Relaxed structures: KCu3S2

In KCu3S2, every Cu atom was replaced by Li, Ag or Au. Each began in the structure of KCu3S2, and the atoms and the lattice relaxed within its symmetry.

KCu3S2 (R-3m), unstable to distortion according to a learned potential, relaxed in PBEsol (VASP):
{"group": "R-3m", "cell": {"a": 3.929, "c": 23.797}, "sites": [["Cu", "3b", 0, 0, 0.5], ["Cu", "6c", 0, 0, 0.1282], ["K", "3a", 0, 0, 0], ["S", "6c", 0, 0, 0.2355]]}

KCu3S2 (R-3m), unstable to distortion according to a learned potential, relaxed in vdW-DF-C09 (SIESTA):
{"group": "R-3m", "cell": {"a": 3.96, "c": 23.438}, "sites": [["Cu", "3a", 0, 0, 0], ["Cu", "6c", 0, 0, 0.3699], ["K", "3b", 0, 0, 0.5], ["S", "6c", 0, 0, 0.2625]]}

KLi3S2 (R-3m), unstable to distortion according to a learned potential, relaxed in PBEsol (VASP):
{"group": "R-3m", "cell": {"a": 4.068, "c": 22.876}, "sites": [["K", "3b", 0, 0, 0.5], ["Li", "3a", 0, 0, 0], ["Li", "6c", 0, 0, 0.3741], ["S", "6c", 0, 0, 0.2687]]}

KLi3S2 (R-3m), unstable to distortion according to a learned potential, relaxed in vdW-DF-C09 (SIESTA):
{"group": "R-3m", "cell": {"a": 4.106, "c": 22.865}, "sites": [["K", "3b", 0, 0, 0.5], ["Li", "3a", 0, 0, 0], ["Li", "6c", 0, 0, 0.3745], ["S", "6c", 0, 0, 0.2676]]}

KAg3S2 (R-3m), unstable to distortion according to a learned potential, relaxed in r2SCAN (VASP):
{"group": "R-3m", "cell": {"a": 4.345, "c": 25.551}, "sites": [["Ag", "3b", 0, 0, 0.5], ["Ag", "6c", 0, 0, 0.1207], ["K", "3a", 0, 0, 0], ["S", "6c", 0, 0, 0.2414]]}

KAg3S2 (R-3m), unstable to distortion according to a learned potential, relaxed in PBEsol (VASP):
{"group": "R-3m", "cell": {"a": 4.287, "c": 25.403}, "sites": [["Ag", "3b", 0, 0, 0.5], ["Ag", "6c", 0, 0, 0.1207], ["K", "3a", 0, 0, 0], ["S", "6c", 0, 0, 0.2405]]}

KAg3S2 (R-3m), unstable to distortion according to a learned potential, relaxed in vdW-DF-C09 (SIESTA):
{"group": "R-3m", "cell": {"a": 4.349, "c": 24.552}, "sites": [["Ag", "3b", 0, 0, 0.5], ["Ag", "6c", 0, 0, 0.1243], ["K", "3a", 0, 0, 0], ["S", "6c", 0, 0, 0.2425]]}

KAu3S2 (R-3m), relaxed in PBEsol (VASP):
{"group": "R-3m", "cell": {"a": 3.831, "c": 29.743}, "sites": [["Au", "3b", 0, 0, 0.5], ["Au", "6c", 0, 0, 0.1154], ["K", "3a", 0, 0, 0], ["S", "6c", 0, 0, 0.2573]]}

KAu3S2 (R-3m), relaxed in vdW-DF-C09 (SIESTA):
{"group": "R-3m", "cell": {"a": 3.919, "c": 29.082}, "sites": [["Au", "3a", 0, 0, 0], ["Au", "6c", 0, 0, 0.3847], ["K", "3b", 0, 0, 0.5], ["S", "6c", 0, 0, 0.2425]]}
